Monoclinic SnReSe4 from first principles

This crystal was modelled from SnMoSe4 (P2/m; itself made from SnSe2 by substitution) by replacing Mo by Re.

The geometry is from rev-vdW-DF2 (VASP, 450 eV cutoff) under symmetry constraints. Single-point runs followed with rSCAN (VASP), LDA (GPAW) and all-electron LDA (VWN) (FLEUR).

Computing times, on virtual CPUs of a shared server
Method | k-points | One run
rev-vdW-DF2 (VASP) | 6×10×5 | not given
LDA (GPAW) | 6×10×5 | 2.4 min on 6 CPUs
LDA (VWN) (FLEUR) | 6×10×5 | not given
rSCAN (VASP) | 6×10×5 | not given
One run is the wall time to compute the 6-atom cell from scratch, at fixed geometry with those k-points, plus any analysis of its bands, orbitals and charges, which differs between methods.

A machine-learned potential finds that this structure, once disturbed, distorts and gains at least 42 meV per atom. The density of states is a broadened average over interpolated bands, and can be 20% or more from the value at the Fermi level itself. The spins were started parallel, and another order may lie lower.

data_SnReSe4
_symmetry_space_group_name_H-M 'P2/m'
_symmetry_Int_Tables_number 10
_cell_length_a 5.575
_cell_length_b 3.623
_cell_length_c 6.903
_cell_angle_alpha 90
_cell_angle_beta 92.96
_cell_angle_gamma 90
loop_
_atom_site_label
_atom_site_fract_x
_atom_site_fract_y
_atom_site_fract_z
Se1 0.7416 0.5 0.1451
Se2 0.2745 0 0.2953
Re1 0 0 0
Sn1 0 0.5 0.5

Method | Formation energy (eV/atom) | Spin moment per atom (μB) | Volume per atom (Å³) | Density of states at E_F (states/eV per atom)
rev-vdW-DF2 | −0.181 | 0.13 | 23.21 | 0.67
rSCAN | n/a | 0.23 | n/a | 0.41
LDA | n/a | 0.00 | n/a | 0.83
LDA (VWN) | n/a | 0.00 | n/a | 0.83

It has no band gap in rev-vdW-DF2, and the states at the Fermi level are mainly Re d and Se p.